Relaxed structures from a DFT study of Ge on Ti's site in BaTiO3 (P4mm)

They can include metastable forms and reference structures, such as a clean host or a free molecule. Learned potentials proposed many of the starting structures, and made any amorphous part.

A periodic cell (Ba12GeO36Ti11, charge +2), relaxed in DD-RSH-CAM:
60
Lattice="-3.972 -7.944 -4.1134 3.972 -7.944 4.1134 -7.944 3.972 4.1134" pbc="T T T"
Ti -6.192 -5.98 -2.138
O -1.99 -3.986 -2.058
O -1.984 -11.935 -2.001
O -3.968 -9.921 -1.958
O -5.944 -7.934 -1.95
O -2.337 -7.457 -2.002
O -3.387 -6.377 -1.98
O -7.963 -5.953 -2.007
Ba -7.93 -3.989 -0.06
Ba -3.927 -3.982 -0.026
O -1.967 -9.925 0.093
Ba -4.016 -7.982 0.074
O -5.951 -5.94 0.097
O -5.916 -1.996 0.108
O -1.955 -13.944 0.186
O -5.972 -9.922 0.185
O -9.974 -5.951 0.188
O -1.963 -1.998 0.201
O -1.922 -5.895 0.283
Ge -9.662 -1.716 1.693
Ti -2.024 -9.89 1.928
Ti -5.939 -5.974 1.92
Ti -5.871 -2.03 1.891
Ti -6.079 -10.024 1.993
Ti -9.946 -6.183 1.977
Ti -1.974 -5.885 1.999
Ti -1.923 -1.967 1.979
O -1.858 -12.044 2.12
O -5.965 -11.89 2.124
O -3.85 -9.968 2.086
O -7.928 -9.931 2.122
O 0.081 -9.945 2.091
O -1.952 -7.996 2.111
O 1.989 -7.958 2.096
O -5.997 -7.822 2.087
O -4 -5.929 2.108
O -8.065 -5.849 2.104
O -5.981 -3.912 2.091
O -7.973 -1.974 2.061
O -4.006 -1.977 2.103
O -5.976 0.024 2.106
O 0.041 -5.964 2.178
O -1.97 -3.951 2.179
Ba -3.919 -7.889 3.952
Ba -3.999 -3.955 4.048
O -5.861 -9.821 4.068
Ba -0.006 -7.975 4.07
Ba -7.982 -7.935 4.055
Ba -0.046 -3.967 4.127
Ba -8.002 -3.925 4.051
Ba -7.956 -0.007 4.072
Ba -3.985 -0.047 4.084
O -5.981 -5.919 4.214
O -2.008 -5.966 4.265
O -5.996 -1.997 4.301
Ti -6.032 -5.908 5.983
Ti -2.115 -6.029 6.054
Ti -6.034 -2.068 6.073
O -3.966 -5.965 6.204
Ba -4.004 -4.004 8.187

A periodic cell (Ba12GeO36Ti11), relaxed in DD-RSH-CAM:
60
Lattice="-3.972 -7.944 -4.1134 3.972 -7.944 4.1134 -7.944 3.972 4.1134" pbc="T T T"
Ti -6.016 -5.96 -2.176
O -1.974 -11.879 -2.01
O -3.944 -9.918 -2.003
O -5.937 -7.943 -1.997
O -7.879 -5.962 -2.006
O -3.848 -5.956 -2.036
Ba -3.958 -7.922 -0.068
Ba -3.952 -4.009 -0.073
Ba -7.954 -3.97 -0.04
O -1.972 -9.91 0.137
O -9.927 -5.965 0.139
O -5.932 -5.948 0.139
O -1.975 -13.903 0.151
O -5.959 -9.921 0.177
O -1.974 -5.954 0.247
O -5.948 -1.994 0.154
O -1.982 -2.007 0.158
Ge -9.932 -1.988 1.828
Ti -2.031 -9.929 1.93
Ti -9.959 -5.999 1.925
Ti -5.985 -5.97 1.931
Ti -5.947 -1.998 1.926
Ti -1.996 -2.004 1.944
Ti -5.996 -9.931 1.983
Ti -2.029 -5.974 1.995
O -5.951 -11.935 2.106
O -1.959 -11.91 2.107
O -7.946 -9.925 2.1
O -3.929 -9.932 2.096
O 0.044 -9.941 2.118
O -1.965 -7.955 2.15
O 1.999 -7.966 2.111
O -5.956 -7.918 2.105
O -3.96 -5.95 2.148
O -7.921 -5.947 2.096
O -5.964 -3.951 2.121
O -9.913 -3.881 2.062
O -8.024 -1.986 2.067
O -3.982 -1.982 2.112
O -9.911 -0.083 2.071
O -5.957 -0.01 2.121
O 0.048 -5.954 2.155
O -1.974 -3.939 2.159
Ba -7.995 -3.948 4.037
Ba -7.987 -0.035 4.044
O -5.948 -9.924 4.128
Ba -7.955 -7.952 4.089
Ba -3.993 -7.957 4.076
Ba -0.006 -7.952 4.083
Ba -3.987 -3.956 4.072
Ba -0.017 -3.959 4.09
Ba -3.972 -0.011 4.066
O -5.963 -5.95 4.265
O -1.982 -5.967 4.272
O -5.985 -1.988 4.272
Ti -6.012 -5.932 6.038
Ti -2.058 -5.96 6.06
Ti -6 -1.997 6.06
O -3.946 -5.968 6.225
Ba -3.974 -3.958 8.211

A periodic cell (Ba12GeO36Ti11, charge -2), relaxed in DD-RSH-CAM:
60
Lattice="-3.972 -7.944 -4.1134 3.972 -7.944 4.1134 -7.944 3.972 4.1134" pbc="T T T"
Ti -5.993 -6.019 -2.189
O -1.957 -11.987 -1.973
O -5.987 -7.948 -2.004
O -7.997 -5.922 -1.962
O -4.238 -5.893 -2.005
Ba -3.942 -7.92 -0.091
Ba -3.941 -4.032 -0.089
Ba -7.949 -3.996 -0.048
O -2.033 -13.919 0.099
O -5.912 -9.885 0.138
O -1.96 -9.941 0.149
O -5.855 -2.015 0.086
O -5.966 -5.949 0.157
O -1.972 -2.008 0.184
O -1.946 -5.917 0.361
Ti -9.973 -6.01 1.914
Ti -5.917 -2.06 1.894
Ge -9.813 -1.881 1.867
Ti -5.998 -9.968 2.007
Ti -2.034 -9.965 1.959
Ti -5.994 -6.015 1.961
Ti 1.906 -5.957 1.982
Ti -2.001 -2.041 1.991
O -7.758 -1.927 2.013
O -5.92 -11.855 2.115
O -2.027 -11.855 2.109
O -7.878 -9.913 2.107
O -3.896 -9.881 2.091
O 0.061 -9.9 2.08
O -5.903 -7.886 2.103
O 2.032 -7.918 2.14
O -7.886 -6.025 2.103
Ti -2.034 -5.988 2.083
O -9.87 -4.255 2.069
O -5.927 -3.941 2.086
O -3.931 -1.988 2.138
O 0.012 -2.04 2.1
O -5.908 0.027 2.077
O -1.961 -7.929 2.171
O 0.048 -5.961 2.161
O -3.952 -5.947 2.169
O -1.982 -3.933 2.204
Ba -8.007 -3.946 4.032
O -5.881 -9.862 4.056
Ba -7.965 -7.962 4.078
Ba 0.022 -7.977 4.073
Ba -3.951 -7.935 4.057
Ba -3.973 -3.95 4.11
Ba -0.015 -3.965 4.114
Ba -7.97 -0.024 4.05
Ba -3.963 -0.038 4.087
O -5.961 -5.866 4.195
O -5.975 1.893 4.191
O -1.962 -5.95 4.264
O -5.968 -1.994 4.275
Ti -5.99 -5.913 6.002
O -5.872 -7.762 6.128
Ti -1.986 -6.036 6.095
O -3.919 -5.9 6.22
Ba -3.96 -3.97 8.196

A periodic cell (Ba12GeO36Ti11, charge +1, net moment 1 μB), relaxed in DD-RSH-CAM:
60
Lattice="-3.972 -7.944 -4.1134 3.972 -7.944 4.1134 -7.944 3.972 4.1134" pbc="T T T"
Ti -6.119 -5.966 -2.164
O -1.985 -11.895 -2.004
O -3.952 -9.921 -1.978
O -5.927 -7.936 -1.978
O -2.102 -7.638 -2.035
O -7.914 -5.961 -2.006
O -3.733 -5.985 -2.033
Ba -3.97 -7.939 -0.01
Ba -7.954 -3.985 -0.047
Ba -3.947 -3.989 -0.025
O -1.975 -13.928 0.148
O -1.959 -9.921 0.113
O -5.948 -5.947 0.122
O -5.93 -2.002 0.12
O -5.962 -9.922 0.176
O -9.948 -5.966 0.16
O -1.964 -2.009 0.186
O -1.954 -5.918 0.288
Ge -9.796 -1.885 1.765
Ti -2.045 -9.901 1.932
Ti -5.972 -5.985 1.924
Ti -5.914 -2.013 1.9
Ti -6.057 -9.974 1.99
Ti -9.943 -6.123 1.955
Ti -2.011 -5.926 2.012
O -7.981 -1.961 2.044
Ti -1.951 -1.991 1.966
O -1.895 -11.994 2.111
O -5.955 -11.915 2.115
O -3.869 -9.958 2.082
O 0.084 -9.956 2.109
O -7.924 -9.931 2.11
O -1.951 -7.983 2.126
O 1.997 -7.96 2.11
O -5.976 -7.875 2.083
O -7.99 -5.904 2.095
O -3.982 -5.943 2.122
O -5.976 -3.938 2.1
O -3.996 -1.984 2.11
O -9.905 -0.066 2.06
O -5.956 0.004 2.115
O 0.041 -5.965 2.174
O -1.971 -3.95 2.18
Ba -3.968 -7.932 4.015
Ba -8.008 -3.942 4.025
O -5.901 -9.863 4.082
Ba -0.009 -7.973 4.091
Ba -7.966 -7.944 4.059
Ba -4.002 -3.963 4.06
Ba -0.038 -3.963 4.122
Ba -7.967 -0.031 4.056
Ba -3.982 -0.04 4.071
O -5.972 -5.945 4.245
O -1.995 -5.968 4.266
O -5.992 -2.002 4.302
Ti -6.03 -5.95 6.014
Ti -2.101 -5.992 6.061
Ti -6.036 -2.081 6.083
O -3.943 -5.97 6.221
Ba -3.973 -3.984 8.216

A periodic cell (Ba12GeO36Ti11), relaxed in r2SCAN:
60
Lattice="-3.972 -7.944 -4.1134 3.972 -7.944 4.1134 -7.944 3.972 4.1134" pbc="T T T"
Ti -5.979 -5.963 -2.151
O -1.976 -11.888 -2.007
O -3.959 -9.921 -2.011
O -5.941 -7.941 -2.004
O -1.978 -7.885 -2.02
O -7.888 -5.959 -2.011
O -3.887 -5.956 -2.016
O -1.975 -4.026 -2.016
Ba -3.984 -7.943 -0.037
Ba -7.957 -3.97 -0.021
Ba -3.976 -3.987 -0.032
O -1.97 -13.9 0.108
O -5.961 -9.927 0.12
O -1.977 -9.919 0.107
O -9.922 -5.95 0.109
O -5.944 -5.95 0.111
O -1.981 -5.958 0.124
O -5.962 -1.987 0.116
O -1.986 -1.996 0.119
Ge -9.934 -1.988 1.909
Ti -5.993 -9.932 1.986
Ti -2.024 -9.935 1.955
Ti -9.949 -5.962 1.955
Ti -5.987 -5.969 1.953
Ti -2.022 -5.971 1.956
Ti -5.971 -1.999 1.954
Ti -1.995 -1.997 1.961
O -5.939 -11.925 2.107
O -1.96 -11.909 2.108
O -7.927 -9.926 2.101
O -3.935 -9.926 2.098
O 0.038 -9.934 2.11
O 1.999 -7.957 2.11
O -5.947 -7.929 2.108
O -1.968 -7.941 2.116
O -3.955 -5.953 2.111
O 0.03 -5.955 2.114
O -7.929 -5.949 2.104
O -5.958 -3.96 2.119
O -1.979 -3.958 2.118
O -8.006 -1.986 2.096
O -3.987 -1.986 2.105
O -5.951 -0.004 2.119
Ba -7.953 -7.954 4.097
Ba -3.99 -7.951 4.102
Ba -0.012 -7.943 4.1
Ba -7.967 -3.968 4.08
Ba -3.983 -3.972 4.098
Ba -0.023 -3.972 4.095
Ba -7.961 -0.009 4.083
Ba -3.978 -0.002 4.087
O -5.952 -9.926 4.161
O -5.957 -5.964 4.23
O -1.98 -5.965 4.226
O -5.97 -1.986 4.239
Ti -6.004 -5.963 6.069
Ti -2.034 -5.963 6.073
Ti -5.994 -1.993 6.082
O -3.937 -5.966 6.225
Ba -3.972 -3.964 8.216
